Crystal record: SrRhGeSi2 (I4mm)

The starting structure is a calculated one from the Open Quantum Materials Database.

The geometry is from r2SCAN (our DFT code, 500 eV cutoff) under symmetry constraints. Values from the hybrid HSE06 (our DFT code) follow a separate relaxation.

Computing times, on virtual CPUs of a shared AMD EPYC server
Method | k-points | One run
r2SCAN (our DFT code) | 8×8×8 | 43 s on 1 CPU
r2SCAN+SOC (our DFT code) | 8×8×8 | 67 s on 1 CPU
SCAN+rVV10 (VASP) | 8×8×8 | not given
HSE06 (our DFT code) | 7×7×7 | 62 s on 2 CPUs
HSEsol (our DFT code) | 7×7×7 | 60 s on 2 CPUs
PBEsol+DMFT (w2dynamics) | 10×10×10 | not given
One run is the wall time to compute the 5-atom cell from scratch, at fixed geometry with those k-points, plus any analysis of its bands, orbitals and charges, which differs between methods. DMFT's k-points and times are for primitive cells, which can have fewer atoms, and one run covers its bands and all the iterations of its loop.

The plasma energy is the unscreened one, from the bands' slopes on the Fermi surface, which was sampled on a fine grid of its own, and not on the k-mesh. It is not the plasmon's energy, which is shifted by transitions between bands. Among metals that have been measured, Drude fits to optical data mostly come within 10% of such values for simple and noble metals. They are up to about 40% lower for transition metals and their compounds, and lower still for strongly correlated ones. The mean over directions is a root mean square. The resistivity is only the part that phonons cause in a perfect, ordered crystal, by the Boltzmann equation with harmonic phonons and no thermal expansion. In tests, half of 74 compounds measured 1.1 to 2 times r2SCAN's value, or 1.2 to 2.1 times PBEsol's, in part from their defects. A quarter measured more, carbides often several times as much, and a few about a third less than was computed. The mean over directions is the inverse of the mean conductivity, and is near a polycrystal's value. HSE06 tends to make a metal's bands too wide and its moments too large, so a GGA is often nearer to measurement.

Method | Formation energy (eV/atom) | Volume per atom (Å³) | Resistivity from phonons at 300 K (mean over directions), in μΩ cm | Drude plasma energy (mean over directions), in eV
r2SCAN | −0.624 | 18.73 | 36.9 | 4.14
HSE06 | −0.653 | 18.55 | n/a | n/a

It has no band gap in r2SCAN. It has none in HSE06 or HSEsol either. Dynamical mean-field theory (PBEsol+DMFT in w2dynamics; U = 4.5 eV and J = 0.67 eV on Rh d) describes the paramagnet at 600 K. Such results depend on U and J. The paramagnet is a Fermi liquid. It has a mass enhancement of 1.0 and no large unscreened d moment.

At 0 K, r2SCAN finds no imaginary vibration in a supercell of 135 atoms.

The crystal is tetragonal, I4mm (No. 107), with a = 4.273 Å, c = 10.259 Å. Its sites are Si 4b (0, 1/2, 0.2543); Ge 2a (0, 0, 0.4077); Sr 2a (0, 0, 0.9986); Rh 2a (0, 0, 0.6536).